Hexagonal VCo6Ge3Si3 from first principles

This crystal was modelled from NbCo6Ge3Si3 (P6mm; itself made from HfCo6Ge6 by substitution) by replacing Nb by V.

We optimised the atoms and lattice with plane-wave PBEsol in VASP, keeping the symmetry. We then ran rSCAN (GPAW) on the result. For comparison we relaxed it with the machine-learned potential PET-OMat-S.

Computing times, on virtual CPUs of a shared server
Method | k-points | One run
PBEsol (VASP) | 8×8×5 | not given
rSCAN (GPAW) | 8×8×5 | 9.9 min on 8 CPUs
PET-OMat-S | n/a | under 1 s on 1 CPU
One run is the wall time to compute the 13-atom cell from scratch, at fixed geometry with those k-points, plus any analysis of its bands, orbitals and charges, which differs between methods.

The density of states is a broadened average over interpolated bands, and can be 20% or more from the value at the Fermi level itself. The spins were started parallel, and another order may lie lower.

Property | Method and value
Formation energy (eV/atom) | PBEsol gives −0.417, PET-OMat-S gives −0.323
Spin moment per atom (μB) | PBEsol gives 0.06, rSCAN gives 0.16
Volume per atom (Å³) | PBEsol gives 11.79, PET-OMat-S gives 12.27
Bulk modulus (GPa) | PET-OMat-S gives 181
Density of states within 0.4 eV of E_F (states/eV per atom) | PBEsol gives 0.76, rSCAN gives 0.60

It has no band gap in PBEsol, and the states at the Fermi level are mainly Co d and V d.

At 0 K, PET-OMat-S finds it unstable, with imaginary vibration at the zone centre (down to 97i cm⁻¹).

The crystal is hexagonal (P6mm). Its primitive cell in fractional coordinates:
a, b, c = 4.859, 4.859, 7.499 Å; α, β, γ = 90°, 90°, 120°
Si 0.6667 0.3333 0.5004
Si 0.3333 0.6667 0.5004
Si 0 0 0.3295
Co 0.5 0.5 0.7453
Co 0.5 0 0.7453
Co 0 0.5 0.7453
Co 0.5 0.5 0.257
Co 0.5 0 0.257
Co 0 0.5 0.257
Ge 0.6667 0.3333 0.0008
Ge 0.3333 0.6667 0.0008
Ge 0 0 0.6606
V 0 0 0.0007